Relaxed structures: Si4GeSn3

Biaxial strain was applied to Si4GeSn3 in the (0001) plane. Positive strain is tensile. Indices refer to the conventional cell of the ordered crystal (P3m1). The atoms and the rest of the lattice relaxed, so that the only stress is the imposed one.

Si4GeSn3 (P3m1), relaxed in N12 (VASP):
{"group": "P3m1", "cell": {"a": 4.133, "c": 13.552}, "sites": [["Ge", "1b", "1/3", "2/3", 0.8583], ["Si", "1a", 0, 0, 0.0813], ["Si", "1a", 0, 0, 0.5952], ["Si", "1a", 0, 0, 0.9111], ["Si", "1c", "2/3", "1/3", 0.3389], ["Sn", "1a", 0, 0, 0.4054], ["Sn", "1b", "1/3", "2/3", 0.6616], ["Sn", "1c", "2/3", "1/3", 0.1482]]}

Si4GeSn3 (P3m1), relaxed in r2SCAN+D3(BJ) (VASP):
{"group": "P3m1", "cell": {"a": 4.157, "c": 13.64}, "sites": [["Ge", "1b", "1/3", "2/3", 0.8573], ["Si", "1a", 0, 0, 0.0814], ["Si", "1a", 0, 0, 0.5956], ["Si", "1a", 0, 0, 0.9104], ["Si", "1c", "2/3", "1/3", 0.3392], ["Sn", "1a", 0, 0, 0.4058], ["Sn", "1b", "1/3", "2/3", 0.6621], ["Sn", "1c", "2/3", "1/3", 0.1484]]}

Si4GeSn3 (P3m1), -1.6% biaxial strain in the (0001) plane, relaxed in r2SCAN (VASP):
{"group": "P3m1", "cell": {"a": 4.099, "c": 13.752}, "sites": [["Ge", "1b", "1/3", "2/3", 0.8567], ["Si", "1a", 0, 0, 0.0807], ["Si", "1a", 0, 0, 0.5947], ["Si", "1a", 0, 0, 0.9107], ["Si", "1c", "2/3", "1/3", 0.3383], ["Sn", "1a", 0, 0, 0.4066], ["Sn", "1b", "1/3", "2/3", 0.6629], ["Sn", "1c", "2/3", "1/3", 0.1493]]}

Si4GeSn3 (P3m1), -1.6% biaxial strain in the (0001) plane, relaxed in PBEsol (VASP):
{"group": "P3m1", "cell": {"a": 4.089, "c": 13.718}, "sites": [["Ge", "1b", "1/3", "2/3", 0.857], ["Si", "1a", 0, 0, 0.0804], ["Si", "1a", 0, 0, 0.5948], ["Si", "1a", 0, 0, 0.9101], ["Si", "1c", "2/3", "1/3", 0.3382], ["Sn", "1a", 0, 0, 0.4068], ["Sn", "1b", "1/3", "2/3", 0.6634], ["Sn", "1c", "2/3", "1/3", 0.1493]]}

Si4GeSn3 (P3m1), -1.6% biaxial strain in the (0001) plane, relaxed in N12 (VASP):
{"group": "P3m1", "cell": {"a": 4.067, "c": 13.643}, "sites": [["Ge", "1b", "1/3", "2/3", 0.8577], ["Si", "1a", 0, 0, 0.0802], ["Si", "1a", 0, 0, 0.5944], ["Si", "1a", 0, 0, 0.9114], ["Si", "1c", "2/3", "1/3", 0.3379], ["Sn", "1a", 0, 0, 0.4064], ["Sn", "1b", "1/3", "2/3", 0.6628], ["Sn", "1c", "2/3", "1/3", 0.1491]]}

Si4GeSn3 (P3m1), -1.6% biaxial strain in the (0001) plane, relaxed in r2SCAN+D3(BJ) (VASP):
{"group": "P3m1", "cell": {"a": 4.091, "c": 13.729}, "sites": [["Ge", "1b", "1/3", "2/3", 0.8568], ["Si", "1a", 0, 0, 0.0803], ["Si", "1a", 0, 0, 0.5948], ["Si", "1a", 0, 0, 0.9106], ["Si", "1c", "2/3", "1/3", 0.3382], ["Sn", "1a", 0, 0, 0.4067], ["Sn", "1b", "1/3", "2/3", 0.6634], ["Sn", "1c", "2/3", "1/3", 0.1492]]}

Si4GeSn3 (P3m1), -0.8% biaxial strain in the (0001) plane, relaxed in r2SCAN (VASP):
{"group": "P3m1", "cell": {"a": 4.133, "c": 13.708}, "sites": [["Ge", "1b", "1/3", "2/3", 0.857], ["Si", "1a", 0, 0, 0.0812], ["Si", "1a", 0, 0, 0.5951], ["Si", "1a", 0, 0, 0.9106], ["Si", "1c", "2/3", "1/3", 0.3388], ["Sn", "1a", 0, 0, 0.4061], ["Sn", "1b", "1/3", "2/3", 0.6623], ["Sn", "1c", "2/3", "1/3", 0.1489]]}

Si4GeSn3 (P3m1), -0.8% biaxial strain in the (0001) plane, relaxed in PBEsol (VASP):
{"group": "P3m1", "cell": {"a": 4.122, "c": 13.667}, "sites": [["Ge", "1b", "1/3", "2/3", 0.8574], ["Si", "1a", 0, 0, 0.081], ["Si", "1a", 0, 0, 0.5952], ["Si", "1a", 0, 0, 0.9099], ["Si", "1c", "2/3", "1/3", 0.3387], ["Sn", "1a", 0, 0, 0.4063], ["Sn", "1b", "1/3", "2/3", 0.6627], ["Sn", "1c", "2/3", "1/3", 0.1488]]}

Si4GeSn3 (P3m1), -0.8% biaxial strain in the (0001) plane, relaxed in N12 (VASP):
{"group": "P3m1", "cell": {"a": 4.1, "c": 13.596}, "sites": [["Ge", "1b", "1/3", "2/3", 0.858], ["Si", "1a", 0, 0, 0.0808], ["Si", "1a", 0, 0, 0.5948], ["Si", "1a", 0, 0, 0.9112], ["Si", "1c", "2/3", "1/3", 0.3384], ["Sn", "1a", 0, 0, 0.4059], ["Sn", "1b", "1/3", "2/3", 0.6622], ["Sn", "1c", "2/3", "1/3", 0.1487]]}

Si4GeSn3 (P3m1), -0.8% biaxial strain in the (0001) plane, relaxed in r2SCAN+D3(BJ) (VASP):
{"group": "P3m1", "cell": {"a": 4.124, "c": 13.684}, "sites": [["Ge", "1b", "1/3", "2/3", 0.857], ["Si", "1a", 0, 0, 0.0809], ["Si", "1a", 0, 0, 0.5952], ["Si", "1a", 0, 0, 0.9105], ["Si", "1c", "2/3", "1/3", 0.3387], ["Sn", "1a", 0, 0, 0.4062], ["Sn", "1b", "1/3", "2/3", 0.6627], ["Sn", "1c", "2/3", "1/3", 0.1488]]}

Si4GeSn3 (P3m1), +0.8% biaxial strain in the (0001) plane, relaxed in r2SCAN (VASP):
{"group": "P3m1", "cell": {"a": 4.199, "c": 13.625}, "sites": [["Ge", "1b", "1/3", "2/3", 0.8576], ["Si", "1a", 0, 0, 0.0821], ["Si", "1a", 0, 0, 0.5958], ["Si", "1a", 0, 0, 0.9103], ["Si", "1c", "2/3", "1/3", 0.3397], ["Sn", "1a", 0, 0, 0.4053], ["Sn", "1b", "1/3", "2/3", 0.6613], ["Sn", "1c", "2/3", "1/3", 0.148]]}

Si4GeSn3 (P3m1), +0.8% biaxial strain in the (0001) plane, relaxed in PBEsol (VASP):
{"group": "P3m1", "cell": {"a": 4.189, "c": 13.574}, "sites": [["Ge", "1b", "1/3", "2/3", 0.8579], ["Si", "1a", 0, 0, 0.082], ["Si", "1a", 0, 0, 0.5959], ["Si", "1a", 0, 0, 0.9097], ["Si", "1c", "2/3", "1/3", 0.3397], ["Sn", "1a", 0, 0, 0.4053], ["Sn", "1b", "1/3", "2/3", 0.6615], ["Sn", "1c", "2/3", "1/3", 0.1479]]}

Si4GeSn3 (P3m1), +0.8% biaxial strain in the (0001) plane, relaxed in N12 (VASP):
{"group": "P3m1", "cell": {"a": 4.166, "c": 13.509}, "sites": [["Ge", "1b", "1/3", "2/3", 0.8585], ["Si", "1a", 0, 0, 0.0817], ["Si", "1a", 0, 0, 0.5956], ["Si", "1a", 0, 0, 0.9109], ["Si", "1c", "2/3", "1/3", 0.3394], ["Sn", "1a", 0, 0, 0.405], ["Sn", "1b", "1/3", "2/3", 0.661], ["Sn", "1c", "2/3", "1/3", 0.1478]]}

Si4GeSn3 (P3m1), +0.8% biaxial strain in the (0001) plane, relaxed in r2SCAN+D3(BJ) (VASP):
{"group": "P3m1", "cell": {"a": 4.191, "c": 13.599}, "sites": [["Ge", "1b", "1/3", "2/3", 0.8575], ["Si", "1a", 0, 0, 0.0819], ["Si", "1a", 0, 0, 0.5959], ["Si", "1a", 0, 0, 0.9102], ["Si", "1c", "2/3", "1/3", 0.3396], ["Sn", "1a", 0, 0, 0.4053], ["Sn", "1b", "1/3", "2/3", 0.6615], ["Sn", "1c", "2/3", "1/3", 0.148]]}

Si4GeSn3 (P3m1), +1.6% biaxial strain in the (0001) plane, relaxed in r2SCAN (VASP):
{"group": "P3m1", "cell": {"a": 4.233, "c": 13.585}, "sites": [["Ge", "1b", "1/3", "2/3", 0.8578], ["Si", "1a", 0, 0, 0.0825], ["Si", "1a", 0, 0, 0.5961], ["Si", "1a", 0, 0, 0.9102], ["Si", "1c", "2/3", "1/3", 0.3401], ["Sn", "1a", 0, 0, 0.4049], ["Sn", "1b", "1/3", "2/3", 0.6608], ["Sn", "1c", "2/3", "1/3", 0.1476]]}

Si4GeSn3 (P3m1), +1.6% biaxial strain in the (0001) plane, relaxed in PBEsol (VASP):
{"group": "P3m1", "cell": {"a": 4.222, "c": 13.531}, "sites": [["Ge", "1b", "1/3", "2/3", 0.8582], ["Si", "1a", 0, 0, 0.0826], ["Si", "1a", 0, 0, 0.5963], ["Si", "1a", 0, 0, 0.9096], ["Si", "1c", "2/3", "1/3", 0.3401], ["Sn", "1a", 0, 0, 0.4049], ["Sn", "1b", "1/3", "2/3", 0.6609], ["Sn", "1c", "2/3", "1/3", 0.1475]]}

Si4GeSn3 (P3m1), +1.6% biaxial strain in the (0001) plane, relaxed in N12 (VASP):
{"group": "P3m1", "cell": {"a": 4.199, "c": 13.468}, "sites": [["Ge", "1b", "1/3", "2/3", 0.8587], ["Si", "1a", 0, 0, 0.0822], ["Si", "1a", 0, 0, 0.5959], ["Si", "1a", 0, 0, 0.9108], ["Si", "1c", "2/3", "1/3", 0.3399], ["Sn", "1a", 0, 0, 0.4046], ["Sn", "1b", "1/3", "2/3", 0.6605], ["Sn", "1c", "2/3", "1/3", 0.1474]]}

Si4GeSn3 (P3m1), +1.6% biaxial strain in the (0001) plane, relaxed in r2SCAN+D3(BJ) (VASP):
{"group": "P3m1", "cell": {"a": 4.224, "c": 13.56}, "sites": [["Ge", "1b", "1/3", "2/3", 0.8577], ["Si", "1a", 0, 0, 0.0824], ["Si", "1a", 0, 0, 0.5962], ["Si", "1a", 0, 0, 0.9102], ["Si", "1c", "2/3", "1/3", 0.3401], ["Sn", "1a", 0, 0, 0.4049], ["Sn", "1b", "1/3", "2/3", 0.661], ["Sn", "1c", "2/3", "1/3", 0.1476]]}

Si4GeSn3 (P3m1), +1.6% biaxial strain in the (0001) plane, other dimensions held, relaxed in r2SCAN (VASP):
{"group": "P3m1", "cell": {"a": 4.233, "c": 13.666}, "sites": [["Ge", "1b", "1/3", "2/3", 0.8576], ["Si", "1a", 0, 0, 0.0823], ["Si", "1a", 0, 0, 0.5959], ["Si", "1a", 0, 0, 0.9105], ["Si", "1c", "2/3", "1/3", 0.3399], ["Sn", "1a", 0, 0, 0.405], ["Sn", "1b", "1/3", "2/3", 0.6609], ["Sn", "1c", "2/3", "1/3", 0.1478]]}

Si4GeSn3 (P3m1), +1.6% biaxial strain in the (0001) plane, other dimensions held, relaxed in PBEsol (VASP):
{"group": "P3m1", "cell": {"a": 4.222, "c": 13.62}, "sites": [["Ge", "1b", "1/3", "2/3", 0.8579], ["Si", "1a", 0, 0, 0.0823], ["Si", "1a", 0, 0, 0.596], ["Si", "1a", 0, 0, 0.9099], ["Si", "1c", "2/3", "1/3", 0.3399], ["Sn", "1a", 0, 0, 0.4051], ["Sn", "1b", "1/3", "2/3", 0.6611], ["Sn", "1c", "2/3", "1/3", 0.1477]]}

Si4GeSn3 (P3m1), +1.6% biaxial strain in the (0001) plane, other dimensions held, relaxed in N12 (VASP):
{"group": "P3m1", "cell": {"a": 4.199, "c": 13.552}, "sites": [["Ge", "1b", "1/3", "2/3", 0.8586], ["Si", "1a", 0, 0, 0.082], ["Si", "1a", 0, 0, 0.5956], ["Si", "1a", 0, 0, 0.9112], ["Si", "1c", "2/3", "1/3", 0.3396], ["Sn", "1a", 0, 0, 0.4047], ["Sn", "1b", "1/3", "2/3", 0.6606], ["Sn", "1c", "2/3", "1/3", 0.1476]]}

Si4GeSn3 (P3m1), +1.6% biaxial strain in the (0001) plane, other dimensions held, relaxed in r2SCAN+D3(BJ) (VASP):
{"group": "P3m1", "cell": {"a": 4.224, "c": 13.64}, "sites": [["Ge", "1b", "1/3", "2/3", 0.8574], ["Si", "1a", 0, 0, 0.0822], ["Si", "1a", 0, 0, 0.596], ["Si", "1a", 0, 0, 0.9105], ["Si", "1c", "2/3", "1/3", 0.3399], ["Sn", "1a", 0, 0, 0.4051], ["Sn", "1b", "1/3", "2/3", 0.6611], ["Sn", "1c", "2/3", "1/3", 0.1478]]}
